Computed properties of Zn5Se2Te3 (C2/m)

This crystal was built from Cd5Se2Te3 (C2/m; itself made from CdTe by substitution) by replacing Cd by Zn.

How was it computed?
The geometry is from r2SCAN (VASP, 450 eV cutoff) under symmetry constraints. Single-point runs followed with PBEsol (GPAW). Values from PBE (VASP) and the machine-learned potential PET-OMAD-S follow a separate relaxation.

Computing times, on virtual CPUs of a shared server
Method | k-points | One run
r2SCAN (VASP) | 6×6×4 | not given
r2SCAN (GPAW) | 6×6×4 | 5.4 min on 8 CPUs
PBE (VASP) | 6×6×4 | not given
PBEsol (GPAW) | 6×6×4 | 5 min on 2 CPUs
HSE03 (VASP) | 3×3×3 | not given
PET-OMAD-S | n/a | under 1 s on 1 CPU
One run is the wall time to compute the 10-atom cell from scratch, at fixed geometry with those k-points, plus any analysis of its bands, orbitals and charges, which differs between methods.

A machine-learned potential finds that this structure, once disturbed, distorts and gains at least 109 meV per atom. The density of states is a broadened average over interpolated bands, and can be 20% or more from the value at the Fermi level itself.

What does the calculation predict?
Method | Formation energy (eV/atom) | Volume per atom (Å³) | Density of states at E_F (states/eV per atom)
r2SCAN | −0.330 | 21.86 | 0.30
PBE | −0.247 | 22.33 | 0.40
PET-OMAD-S | −0.256 | 21.07 | n/a
PBEsol | n/a | n/a | 0.39

It has no band gap in r2SCAN.

What has been measured?
A sample of this composition has been made, with a cell that fits F-43m (Suthagar et al., 2012).

What is known of its stability?
At 0 K, PET-OMAD-S finds it unstable, with imaginary vibration at the zone centre (down to 58i cm⁻¹).

Where are the atoms?
The crystal is monoclinic (C2/m). Its primitive cell in POSCAR format:
Zn5Se2Te3
1.0
6.2324 -2.7841 -0.0166
6.2324 2.7841 -0.0166
-6.2492 0 6.3153
Se Zn Te
2 5 3
Direct
0.6008 0.6008 0.4018
0.3992 0.3992 0.5982
0.1191 0.1191 0.413
0.6737 0.6737 0.7538
0.3263 0.3263 0.2462
0.8809 0.8809 0.587
0.5 0.5 0
0 0 0
0.2004 0.2004 0.7926
0.7996 0.7996 0.2074